Computed properties of Ag2CuSn (Pmmm)

This crystal was modelled from Ag2CuAl (P2/m; itself made from Cu by substitution) by replacing Al by Sn.

Structure relaxed by PBEsol in our DFT code. Relaxed separately: the hybrid HSE06 (our DFT code).

Computing times, on virtual CPUs of a shared AMD EPYC server
Method | k-points | One run
PBEsol (our DFT code) | 9×14×9 | 77 s on 1 CPU
r2SCAN (our DFT code) | 9×14×9 | 94 s on 1 CPU
HSE06 (our DFT code) | 7×11×7 | 56 s on 4 CPUs
One run is the wall time to compute the 4-atom cell from scratch, at fixed geometry with those k-points, plus any analysis of its bands, orbitals and charges, which differs between methods.

The cell's proportions changed by 85% as it relaxed. The relaxed crystal lies within 0.1 Å of the higher symmetry P4/mmm. In a test of crystals so near a higher symmetry, about one in twenty had stopped over 1 meV per atom short of its minimum. The plasma energy is the unscreened one, from the bands' slopes on the Fermi surface, which was sampled on a fine grid of its own, and not on the k-mesh. It is not the plasmon's energy, which is shifted by transitions between bands. Among metals that have been measured, Drude fits to optical data mostly come within 10% of such values for simple and noble metals. They are up to about 40% lower for transition metals and their compounds, and lower still for strongly correlated ones. The mean over directions is a root mean square. The product ρλ of resistivity and mean free path follows from the Fermi surface alone, which was sampled on a fine grid of its own, and not on the k-mesh. It assumes one mean free path λ for all electrons, and gives neither ρ nor λ by itself. The smaller it is, the less resistivity a thin film's or wire's surfaces add. As a guide to real films it is rough: among metals that have been measured, fits to resistivity against thickness match it for some, and are larger for most, at times tenfold. The mean over directions is a harmonic one. HSE06 tends to make a metal's bands too wide and its moments too large, so a GGA is often nearer to measurement.

data_Ag2CuSn
_symmetry_space_group_name_H-M 'Pmmm'
_symmetry_Int_Tables_number 47
_cell_length_a 3.986
_cell_length_b 4.032
_cell_length_c 4.186
_cell_angle_alpha 90
_cell_angle_beta 90
_cell_angle_gamma 90
loop_
_atom_site_label
_atom_site_fract_x
_atom_site_fract_y
_atom_site_fract_z
Sn1 0 0.5 0.5
Cu1 0.5 0 0.5
Ag1 0 0 0
Ag2 0.5 0.5 0

At 0 K, PBEsol in the program VASP finds no imaginary vibration at the zone centre, though the machine-learned potential PET-OMat-S finds a vibration that is very soft or unstable. In PBEsol it is unstable against its elements.

Method | Formation energy (eV/atom) | Volume per atom (Å³) | Drude plasma energy (mean over directions), in eV | Resistivity times mean free path, ρλ (mean over directions), in 10⁻¹⁶ Ω m²
PBEsol | 0.036 | 16.82 | 8.10 | 8.88
HSE06 | 0.045 | 17.76 | n/a | n/a

It has no band gap in PBEsol. It has none in HSE06 either. The hybrid HISS in our DFT code has no result, as it relaxes the crystal to another structure.